Relaxed structures: Sr2OS

Films of Sr2OS with (11-20) faces were cut to different thicknesses. Each has the bulk's composition, and bare surfaces. Indices refer to the conventional cell of the ordered crystal (R-3m). On the cubic axes of the simpler crystal in which O and S aren't told apart, (11-20) is of the type {110}. The in-plane lattice was held at the bulk's, and all atoms relaxed.

The (11-20) surface of Sr2OS (R-3m), 4.0 Å film, relaxed in PBE (VASP):
8
Lattice="6.9609 0.0001 0 -2.258 6.4849 0 0 0 14.9823" pbc="T T F"
S 3.48 0 6.237
Sr 0.951 1.808 6.696
Sr 3.752 4.677 6.696
O -1.129 3.242 7.201
O 0 0 7.781
Sr 4.881 1.434 8.286
Sr -0.178 5.051 8.286
S 2.351 3.242 8.745

The (11-20) surface of Sr2OS (R-3m), 5.9 Å film, relaxed in PBE (VASP):
12
Lattice="6.9609 0.0001 0 -2.258 6.4849 0 0 0 16.9646" pbc="T T F"
S 3.48 0 6.206
Sr 0.735 1.775 6.599
Sr 3.968 4.71 6.599
O -1.129 3.242 6.937
O 0 0 8.482
Sr 4.736 1.524 8.482
S 2.351 3.242 8.482
Sr -0.033 4.961 8.482
O -1.129 3.242 10.028
Sr 0.735 1.775 10.365
Sr 3.968 4.71 10.365
S 3.48 0 10.759

The (11-20) surface of Sr2OS (R-3m), 7.9 Å film, relaxed in PBE (VASP):
16
Lattice="6.9609 0.0001 0 -2.258 6.4849 0 0 0 18.9469" pbc="T T F"
S 3.48 0 5.995
Sr 0.839 1.79 6.473
Sr 3.864 4.695 6.473
O -1.129 3.242 7.035
O 0 0 7.76
Sr 4.801 1.407 8.169
Sr -0.098 5.078 8.169
S 2.351 3.242 8.431
S 3.48 0 10.516
Sr 1.031 1.835 10.778
Sr 3.672 4.65 10.778
O -1.129 3.242 11.187
O 0 0 11.912
Sr 4.993 1.453 12.474
Sr -0.29 5.032 12.474
S 2.351 3.242 12.952
